Tetragonal CuCo2O3 from first principles

This crystal was derived from CuNi2O3 (Cmmm; itself made from MnFe2O3 by substitution) by rearranging the Ni and Cu atoms into a pattern of space group I4/mmm, then replacing Ni by Co.

Structure relaxed by PBE in the program VASP. Relaxed separately: the machine-learned potential SevenNet-0.

Computing times, on virtual CPUs of a shared server
Method | k-points | One run
PBE (VASP) | 12×12×12 | 2.7 min on 2 CPUs
SevenNet-0 | n/a | under 1 s on 1 CPU
One run is the wall time to compute the 6-atom cell from scratch, at fixed geometry with those k-points, plus any analysis of its bands, orbitals and charges, which differs between methods.

A machine-learned potential finds that this structure, once disturbed, distorts and gains at least 9 meV per atom. The density of states is a broadened average over interpolated bands, and can be 20% or more from the value at the Fermi level itself. PBE often misses the gap of magnetic compounds like this one. Bulk CuCo2O3 was computed with parallel spins. At its relaxed geometry under PBE, the lower of two antiparallel starts ends about 50 meV per magnetic atom lower, so the moment, gap and stability given are not the ground state's.

The crystal is tetragonal (I4/mmm). Its primitive cell in extended XYZ format, in Å:
6
Lattice="2.0262 0 -2.0262 -2.0262 0 -2.0262 0 7.1976 2.0262" pbc="T T T"
O 0 4.631 -2.026
O 0 2.526 0
O 0 7.177 0
Co 0 4.777 0
Co 0 2.38 -2.026
Cu 0 7.177 -2.026

Property | Method and value
Formation energy (eV/atom) | PBE gives −0.528
Spin moment per atom (μB) | PBE gives 0.95
Volume per atom (Å³) | PBE gives 9.85, SevenNet-0 gives 9.66
Bulk modulus (GPa) | SevenNet-0 gives 168
Density of states at E_F (states/eV per atom) | PBE gives 1.21

It has no band gap in PBE, and the states at the Fermi level are mainly Co d.

At 0 K, SevenNet-0 finds it unstable, with imaginary vibration in a supercell of 24 atoms (down to 194i cm⁻¹).